Relaxed structures: Mo2WRu3Ni6

Biaxial strain was applied to Mo2WRu3Ni6 in the (001) plane. Positive strain is tensile. Indices refer to the conventional cell of the ordered crystal (C2/m). On the tetragonal axes of the simpler crystal in which Mo and W aren't told apart, (001) is of the type {111}. The atoms and the rest of the lattice relaxed, so that the only stress is the imposed one.

Mo2WRu3Ni6 (C2/m), relaxed in vdW-DF2 (VASP):
{"group": "C2/m", "cell": {"a": 9.432, "b": 5.305, "c": 6.579, "beta": 92.17}, "sites": [["Mo", "4i", 0.1664, 0.5, 0.8342], ["Ni", "4f", 0.25, 0.25, 0.5], ["Ni", "8j", 0.0832, 0.2492, 0.1679], ["Ru", "2d", 0, 0.5, 0.5], ["Ru", "4i", 0.1671, 0, 0.8337], ["W", "2c", 0, 0, 0.5]]}

Mo2WRu3Ni6 (C2/m), relaxed in r2SCAN+SOC (our DFT code):
{"group": "C2/m", "cell": {"a": 9.128, "b": 5.139, "c": 6.372, "beta": 92.06}, "sites": [["Mo", "4i", 0.1664, 0.5, 0.8338], ["Ni", "4f", 0.25, 0.25, 0.5], ["Ni", "8j", 0.0832, 0.2494, 0.1676], ["Ru", "2d", 0, 0.5, 0.5], ["Ru", "4i", 0.1673, 0, 0.834], ["W", "2c", 0, 0, 0.5]]}

Mo2WRu3Ni6 (C2/m), relaxed in HISS (our DFT code):
{"group": "C2/m", "cell": {"a": 9.088, "b": 5.075, "c": 6.319, "beta": 92.69}, "sites": [["Mo", "4i", 0.1661, 0.5, 0.8334], ["Ni", "4f", 0.25, 0.25, 0.5], ["Ni", "8j", 0.0829, 0.2493, 0.1679], ["Ru", "2d", 0, 0.5, 0.5], ["Ru", "4i", 0.1676, 0, 0.8346], ["W", "2c", 0, 0, 0.5]]}

Mo2WRu3Ni6 (C2/m), -1.2% biaxial strain in the (001) plane, relaxed in r2SCAN (our DFT code):
{"group": "C2/m", "cell": {"a": 9.028, "b": 5.074, "c": 6.424, "beta": 92.04}, "sites": [["Mo", "4i", 0.1664, 0.5, 0.8338], ["Ni", "4f", 0.25, 0.25, 0.5], ["Ni", "8j", 0.0832, 0.2495, 0.1676], ["Ru", "2d", 0, 0.5, 0.5], ["Ru", "4i", 0.1671, 0, 0.8339], ["W", "2c", 0, 0, 0.5]]}

Mo2WRu3Ni6 (C2/m), -1.2% biaxial strain in the (001) plane, relaxed in PBEsol (our DFT code):
{"group": "C2/m", "cell": {"a": 8.986, "b": 5.06, "c": 6.399, "beta": 91.87}, "sites": [["Mo", "4i", 0.1665, 0.5, 0.8339], ["Ni", "4f", 0.25, 0.25, 0.5], ["Ni", "8j", 0.0832, 0.2496, 0.1673], ["Ru", "2d", 0, 0.5, 0.5], ["Ru", "4i", 0.1672, 0, 0.834], ["W", "2c", 0, 0, 0.5]]}

Mo2WRu3Ni6 (C2/m), -1.2% biaxial strain in the (001) plane, relaxed in vdW-DF2 (VASP):
{"group": "C2/m", "cell": {"a": 9.319, "b": 5.242, "c": 6.634, "beta": 91.97}, "sites": [["Mo", "4i", 0.1664, 0.5, 0.8343], ["Ni", "4f", 0.25, 0.25, 0.5], ["Ni", "8j", 0.0832, 0.2494, 0.1678], ["Ru", "2d", 0, 0.5, 0.5], ["Ru", "4i", 0.167, 0, 0.8336], ["W", "2c", 0, 0, 0.5]]}

Mo2WRu3Ni6 (C2/m), -1.2% biaxial strain in the (001) plane, relaxed in HSE06 (our DFT code):
{"group": "C2/m", "cell": {"a": 9.015, "b": 5.039, "c": 6.397, "beta": 92.53}, "sites": [["Mo", "4i", 0.1663, 0.5, 0.8336], ["Ni", "4f", 0.25, 0.25, 0.5], ["Ni", "8j", 0.083, 0.2495, 0.1676], ["Ru", "2d", 0, 0.5, 0.5], ["Ru", "4i", 0.1674, 0, 0.8345], ["W", "2c", 0, 0, 0.5]]}

Mo2WRu3Ni6 (C2/m), -1.2% biaxial strain in the (001) plane, relaxed in HISS (our DFT code):
{"group": "C2/m", "cell": {"a": 8.977, "b": 5.016, "c": 6.371, "beta": 92.57}, "sites": [["Mo", "4i", 0.1661, 0.5, 0.8333], ["Ni", "4f", 0.25, 0.25, 0.5], ["Ni", "8j", 0.083, 0.2493, 0.1677], ["Ru", "2d", 0, 0.5, 0.5], ["Ru", "4i", 0.1674, 0, 0.8346], ["W", "2c", 0, 0, 0.5]]}

Mo2WRu3Ni6 (C2/m), -2.4% biaxial strain in the (001) plane, relaxed in r2SCAN (our DFT code):
{"group": "C2/m", "cell": {"a": 8.918, "b": 5.012, "c": 6.477, "beta": 91.84}, "sites": [["Mo", "4i", 0.1664, 0.5, 0.8338], ["Ni", "4f", 0.25, 0.25, 0.5], ["Ni", "8j", 0.0832, 0.2496, 0.1675], ["Ru", "2d", 0, 0.5, 0.5], ["Ru", "4i", 0.167, 0, 0.8339], ["W", "2c", 0, 0, 0.5]]}

Mo2WRu3Ni6 (C2/m), -2.4% biaxial strain in the (001) plane, relaxed in PBEsol (our DFT code):
{"group": "C2/m", "cell": {"a": 8.877, "b": 4.998, "c": 6.452, "beta": 91.63}, "sites": [["Mo", "4i", 0.1665, 0.5, 0.8339], ["Ni", "4f", 0.25, 0.25, 0.5], ["Ni", "8j", 0.0832, 0.2497, 0.1672], ["Ru", "2d", 0, 0.5, 0.5], ["Ru", "4i", 0.1671, 0, 0.834], ["W", "2c", 0, 0, 0.5]]}

Mo2WRu3Ni6 (C2/m), -2.4% biaxial strain in the (001) plane, relaxed in vdW-DF2 (VASP):
{"group": "C2/m", "cell": {"a": 9.205, "b": 5.178, "c": 6.692, "beta": 91.77}, "sites": [["Mo", "4i", 0.1663, 0.5, 0.8343], ["Ni", "4f", 0.25, 0.25, 0.5], ["Ni", "8j", 0.0833, 0.2495, 0.1677], ["Ru", "2d", 0, 0.5, 0.5], ["Ru", "4i", 0.1669, 0, 0.8335], ["W", "2c", 0, 0, 0.5]]}

Mo2WRu3Ni6 (C2/m), -2.4% biaxial strain in the (001) plane, relaxed in HSE06 (our DFT code):
{"group": "C2/m", "cell": {"a": 8.906, "b": 4.978, "c": 6.451, "beta": 92.36}, "sites": [["Mo", "4i", 0.1664, 0.5, 0.8334], ["Ni", "4f", 0.25, 0.25, 0.5], ["Ni", "8j", 0.083, 0.2496, 0.1672], ["Ru", "2d", 0, 0.5, 0.5], ["Ru", "4i", 0.1673, 0, 0.8344], ["W", "2c", 0, 0, 0.5]]}

Mo2WRu3Ni6 (C2/m), -2.4% biaxial strain in the (001) plane, relaxed in HISS (our DFT code):
{"group": "C2/m", "cell": {"a": 8.867, "b": 4.955, "c": 6.425, "beta": 92.42}, "sites": [["Mo", "4i", 0.1662, 0.5, 0.8331], ["Ni", "4f", 0.25, 0.25, 0.5], ["Ni", "8j", 0.0831, 0.2494, 0.1673], ["Ru", "2d", 0, 0.5, 0.5], ["Ru", "4i", 0.1673, 0, 0.8346], ["W", "2c", 0, 0, 0.5]]}

Mo2WRu3Ni6 (C2/m), -3.6% biaxial strain in the (001) plane, relaxed in r2SCAN (our DFT code):
{"group": "C2/m", "cell": {"a": 8.808, "b": 4.95, "c": 6.533, "beta": 91.57}, "sites": [["Mo", "4i", 0.1664, 0.5, 0.8338], ["Ni", "4f", 0.25, 0.25, 0.5], ["Ni", "8j", 0.0833, 0.2497, 0.1673], ["Ru", "2d", 0, 0.5, 0.5], ["Ru", "4i", 0.167, 0, 0.8338], ["W", "2c", 0, 0, 0.5]]}

Mo2WRu3Ni6 (C2/m), -3.6% biaxial strain in the (001) plane, relaxed in PBEsol (our DFT code):
{"group": "C2/m", "cell": {"a": 8.767, "b": 4.937, "c": 6.508, "beta": 91.31}, "sites": [["Mo", "4i", 0.1665, 0.5, 0.8338], ["Ni", "4f", 0.25, 0.25, 0.5], ["Ni", "8j", 0.0833, 0.2497, 0.1671], ["Ru", "2d", 0, 0.5, 0.5], ["Ru", "4i", 0.167, 0, 0.8339], ["W", "2c", 0, 0, 0.5]]}

Mo2WRu3Ni6 (C2/m), -3.6% biaxial strain in the (001) plane, relaxed in vdW-DF2 (VASP):
{"group": "C2/m", "cell": {"a": 9.092, "b": 5.114, "c": 6.752, "beta": 91.5}, "sites": [["Mo", "4i", 0.1663, 0.5, 0.8343], ["Ni", "4f", 0.25, 0.25, 0.5], ["Ni", "8j", 0.0834, 0.2496, 0.1676], ["Ru", "2d", 0, 0.5, 0.5], ["Ru", "4i", 0.1668, 0, 0.8335], ["W", "2c", 0, 0, 0.5]]}

Mo2WRu3Ni6 (C2/m), -3.6% biaxial strain in the (001) plane, relaxed in r2SCAN+SOC (our DFT code):
{"group": "C2/m", "cell": {"a": 8.8, "b": 4.954, "c": 6.533, "beta": 91.46}, "sites": [["Mo", "4i", 0.1663, 0.5, 0.8339], ["Ni", "4f", 0.25, 0.25, 0.5], ["Ni", "8j", 0.0834, 0.2497, 0.1675], ["Ru", "2d", 0, 0.5, 0.5], ["Ru", "4i", 0.167, 0, 0.8338], ["W", "2c", 0, 0, 0.5]]}

Mo2WRu3Ni6 (C2/m), -3.6% biaxial strain in the (001) plane, relaxed in HSE06 (our DFT code):
{"group": "C2/m", "cell": {"a": 8.796, "b": 4.916, "c": 6.507, "beta": 92.12}, "sites": [["Mo", "4i", 0.1666, 0.5, 0.8331], ["Ni", "4f", 0.25, 0.25, 0.5], ["Ni", "8j", 0.083, 0.2496, 0.1667], ["Ru", "2d", 0, 0.5, 0.5], ["Ru", "4i", 0.1672, 0, 0.8342], ["W", "2c", 0, 0, 0.5]]}

Mo2WRu3Ni6 (C2/m), -3.6% biaxial strain in the (001) plane, relaxed in HISS (our DFT code):
{"group": "C2/m", "cell": {"a": 8.758, "b": 4.894, "c": 6.481, "beta": 92.21}, "sites": [["Mo", "4i", 0.1664, 0.5, 0.8328], ["Ni", "4f", 0.25, 0.25, 0.5], ["Ni", "8j", 0.0832, 0.2495, 0.167], ["Ru", "2d", 0, 0.5, 0.5], ["Ru", "4i", 0.1672, 0, 0.8345], ["W", "2c", 0, 0, 0.5]]}

Mo2WRu3Ni6 (C2/m), -3.6% biaxial strain in the (001) plane, other dimensions held, relaxed in r2SCAN (our DFT code):
{"group": "C2/m", "cell": {"a": 8.808, "b": 4.95, "c": 6.372, "beta": 92.13}, "sites": [["Mo", "4i", 0.1664, 0.5, 0.8336], ["Ni", "4f", 0.25, 0.25, 0.5], ["Ni", "8j", 0.0832, 0.2497, 0.1672], ["Ru", "2d", 0, 0.5, 0.5], ["Ru", "4i", 0.1672, 0, 0.8342], ["W", "2c", 0, 0, 0.5]]}

Mo2WRu3Ni6 (C2/m), -3.6% biaxial strain in the (001) plane, other dimensions held, relaxed in PBEsol (our DFT code):
{"group": "C2/m", "cell": {"a": 8.767, "b": 4.937, "c": 6.348, "beta": 92.0}, "sites": [["Mo", "4i", 0.1665, 0.5, 0.8336], ["Ni", "4f", 0.25, 0.25, 0.5], ["Ni", "8j", 0.0832, 0.2497, 0.167], ["Ru", "2d", 0, 0.5, 0.5], ["Ru", "4i", 0.1672, 0, 0.8343], ["W", "2c", 0, 0, 0.5]]}

Mo2WRu3Ni6 (C2/m), -3.6% biaxial strain in the (001) plane, other dimensions held, relaxed in vdW-DF2 (VASP):
{"group": "C2/m", "cell": {"a": 9.092, "b": 5.114, "c": 6.578, "beta": 92.09}, "sites": [["Mo", "4i", 0.1664, 0.5, 0.8338], ["Ni", "4f", 0.25, 0.25, 0.5], ["Ni", "8j", 0.0832, 0.2496, 0.1674], ["Ru", "2d", 0, 0.5, 0.5], ["Ru", "4i", 0.1671, 0, 0.834], ["W", "2c", 0, 0, 0.5]]}

Mo2WRu3Ni6 (C2/m), -3.6% biaxial strain in the (001) plane, other dimensions held, relaxed in HSE06 (our DFT code):
{"group": "C2/m", "cell": {"a": 8.797, "b": 4.916, "c": 6.344, "beta": 92.6}, "sites": [["Mo", "4i", 0.1664, 0.5, 0.8333], ["Ni", "4f", 0.25, 0.25, 0.5], ["Ni", "8j", 0.083, 0.2496, 0.1671], ["Ru", "2d", 0, 0.5, 0.5], ["Ru", "4i", 0.1675, 0, 0.8347], ["W", "2c", 0, 0, 0.5]]}

Mo2WRu3Ni6 (C2/m), -3.6% biaxial strain in the (001) plane, other dimensions held, relaxed in HISS (our DFT code):
{"group": "C2/m", "cell": {"a": 8.759, "b": 4.894, "c": 6.316, "beta": 92.64}, "sites": [["Mo", "4i", 0.1662, 0.5, 0.8331], ["Ni", "4f", 0.25, 0.25, 0.5], ["Ni", "8j", 0.083, 0.2495, 0.1672], ["Ru", "2d", 0, 0.5, 0.5], ["Ru", "4i", 0.1675, 0, 0.8348], ["W", "2c", 0, 0, 0.5]]}
